Crystal record: TiMnAl2 (P4/mmm)

The starting structure is a calculated one from the Alexandria database (agm001116707).

The geometry is from r2SCAN (our DFT code, 500 eV cutoff) under symmetry constraints. Single-point runs followed with the hybrid HSE06 (our DFT code) and PBEsol+SOC (VASP). Values from PBEsol (our DFT code) follow a separate relaxation.

Computing times, on virtual CPUs of a shared AMD EPYC server
Method | k-points | One run
r2SCAN (our DFT code) | 14×14×5 | 56 s on 1 CPU
r2SCAN (VASP) | 14×14×5 | not given
PBEsol (our DFT code) | 14×14×5 | 28 s on 1 CPU
PBEsol+SOC (VASP) | 14×14×5 | not given
r2SCAN (our DFT code, second run) | 14×14×5 | 31 s on 1 CPU
HSE06 (our DFT code) | 13×13×5 | 39 s on 8 CPUs
PBEsol+DMFT (w2dynamics) | 12×12×4 | not given
One run is the wall time to compute the 4-atom cell from scratch, at fixed geometry with those k-points, plus any analysis of its bands, orbitals and charges, which differs between methods. DMFT's k-points and times are for primitive cells, which can have fewer atoms, and one run covers its bands and all the iterations of its loop.

r2SCAN tends to overstate a metal's moments. The formation energy's elemental references include antiferromagnetic fcc Mn. The Fermi velocity is from interpolated bands, which at times puts it 10 to 20% too low. HSE06 tends to make a metal's bands too wide and its moments too large, so a GGA is often nearer to measurement. The density of states is a broadened average over interpolated bands, and can be 20% or more from the value at the Fermi level itself. The spins were started parallel, and another order may lie lower.

Property | Method and value
Formation energy (eV/atom) | r2SCAN gives −0.389, PBEsol gives −0.316
Spin moment per atom (μB) | r2SCAN gives 1.05, HSE06 gives 1.13, PBEsol gives 0.60, PBEsol+SOC gives 0.64
Volume per atom (Å³) | r2SCAN gives 15.12, PBEsol gives 14.22
Bulk modulus (GPa) | PBEsol gives 130
Density of states at E_F (states/eV per atom) | r2SCAN gives 0.54, HSE06 gives 0.39, PBEsol gives 0.70, PBEsol+SOC gives 0.73
Shear modulus (GPa) | PBEsol gives 82
Debye temperature from elasticity (K) | PBEsol gives 576
Highest phonon at Γ (cm⁻¹) | PBEsol gives 335
Mean Fermi velocity (10⁵ m/s) | r2SCAN gives 4.0, PBEsol gives 3.0

It has no band gap in r2SCAN, and the states at the Fermi level are mainly Ti d and Mn d. It has none in HSE06 either. Dynamical mean-field theory (PBEsol+DMFT in w2dynamics; U = 6 eV and J = 0.76 eV on Mn d; U = 3.7 eV and J = 0.57 eV on Ti d) describes the paramagnet at 600 K. Such results depend on U and J. The paramagnet is a bad metal, in which d electrons of Mn scatter too strongly to form quasiparticles, so it has no mass enhancement. It has unscreened d moments of up to 2.8 μB.

At 0 K, PBEsol finds no imaginary vibration at the zone centre.

Tetragonal, P4/mmm (No. 123), with a = 2.780 Å, c = 7.829 Å
Al 2h (1/2, 1/2, 0.267)
Ti 1a (0, 0, 0)
Mn 1b (0, 0, 1/2)